Ga2B3P5 (Cm)

Ga2B3P5 was derived from Ga2Al3P5 (Cm; itself made from AlP by substitution) by replacing Al by B.

VASP relaxed the cell in r2SCAN, with PBE PAW potentials (B, P, Ga_d), a 520 eV cutoff, Gaussian smearing of 0.02 eV. That geometry also served for the hybrid HSE06 (VASP). A copy was also relaxed with PBEsol (VASP).

Computing times, on virtual CPUs of a shared Intel Xeon server
Method | k-points | One run
r2SCAN (VASP) | 6×6×6 | 3.3 min on 2 CPUs
PBEsol (VASP) | 6×6×6 | 2.6 min on 1 CPU
MN15-L (VASP) | 6×6×6 | 15 min on 4 CPUs
DD-r2SCANH (VASP) | 4×4×4 | 5.1 min on 16 CPUs
HSE06 (VASP) | 4×4×4 | 6.5 min on 16 CPUs
One run is the wall time to compute the 10-atom cell from scratch, at fixed geometry with those k-points, plus any analysis of its bands, orbitals and charges, which differs between methods. One run of DD-r2SCANH (VASP) leaves out the run for its permittivity.

The formation energy's elemental references include orthorhombic P. Optical values are for the mean permittivity over polarisations, from direct transitions, broadened by 0.1 eV or more, and lack excitons, local fields and phonons. They have a k-mesh of their own (8×8×8), which can leave them a few per cent off. For HSE06 they come from the transitions of r2SCAN, all moved by the difference between the direct gaps, which can jump by a few tenths of an eV where that gap changes its k-point or its bands. The onset of absorption is not the band gap. In tests on known crystals, it was typically 23% too low in PBEsol and 8% too low in r2SCAN, but 9% too high with the hybrid HSE06. In tests on transparent crystals, the index at 589 nm was typically 11% too high in PBEsol and 6% too high in r2SCAN, and 3 or 4% off with the hybrid HSE06.

Band gap (eV): r2SCAN gives 0.83, HSE06 gives 1.30, PBEsol gives 0.42
Formation energy (eV/atom): r2SCAN gives −0.324, PBEsol gives −0.260
Volume per atom (Å³): r2SCAN gives 14.69, PBEsol gives 14.53
Onset of strong absorption (10 per μm), in eV: r2SCAN gives 3.26, HSE06 gives 3.71, PBEsol gives 2.89
Reflectance at 589 nm (%): r2SCAN gives 30.0, HSE06 gives 27.6, PBEsol gives 33.8
Refractive index at 589 nm: r2SCAN gives 3.42, HSE06 gives 3.21, PBEsol gives 3.78

In r2SCAN the gap is indirect; the valence edge is mainly P p.

At 0 K, the machine-learned potential PET-OMat-S finds no imaginary vibration in a supercell of 80 atoms.

The crystal is monoclinic (Cm). Its primitive cell in POSCAR format:
Ga2B3P5
1.0
0 -3.4329 0
5.6836 1.7164 0.0311
1.5852 1.7164 7.5387
B P Ga
3 5 2
Direct
0.613 0.7986 0.4273
0.1875 0.5992 0.7758
0.3984 0.1953 0.6014
0.0314 0.771 0.2918
0.5921 0.5374 0.6468
0.2005 0.3879 0.013
0.8022 0.1306 0.4738
0.3744 0.9312 0.8176
0.9948 0.9908 0.9989
0.8058 0.4081 0.2035